Crystal record: InGa6P2Sb5 (R3m)

This crystal was derived from InGa6As2Sb5 (R3m; itself made from GaSb by substitution) by replacing As by P.

We optimised the atoms and lattice with plane-wave PBEsol in VASP, keeping the symmetry. For comparison we relaxed it with the machine-learned potential SevenNet-l3i5.

Computing times, on virtual CPUs of a shared server
Method | k-points | One run
PBEsol (VASP) | 8×8×8 | 6.3 min on 12 CPUs
SevenNet-l3i5 | n/a | under 1 s on 1 CPU
One run is the wall time to compute the 14-atom cell from scratch, at fixed geometry with those k-points, plus any analysis of its bands, orbitals and charges, which differs between methods.

The formation energy's elemental references include orthorhombic P.

The crystal is trigonal (R3m). Its primitive cell in fractional coordinates:
a, b, c = 4.229, 4.229, 24.415 Å; α, β, γ = 90°, 94.97°, 120°
Ga 0.9893 0.9947 0.984
Ga 0.5578 0.2789 0.8367
Ga 0.1419 0.5709 0.7128
Ga 0.7261 0.8631 0.5892
Ga 0.295 0.1475 0.4425
Ga 0.8638 0.4319 0.2957
P 0.2069 0.6035 0.8104
P 0.7907 0.8954 0.6861
In 0.4281 0.7141 0.1422
Sb 0.6308 0.3154 0.9462
Sb 0.3672 0.1836 0.5508
Sb 0.9361 0.468 0.4041
Sb 0.5048 0.7524 0.2572
Sb 0.0615 0.0308 0.0923

In has 4 Sb at 2.73 to 2.79 Å.

Property | Method and value
Formation energy (eV/atom) | PBEsol gives −0.113, SevenNet-l3i5 gives −0.144
Volume per atom (Å³) | PBEsol gives 26.88, SevenNet-l3i5 gives 27.51
Bulk modulus (GPa) | SevenNet-l3i5 gives 43

It has no band gap in PBEsol.

At 0 K, SevenNet-l3i5 finds no imaginary vibration in a supercell of 56 atoms.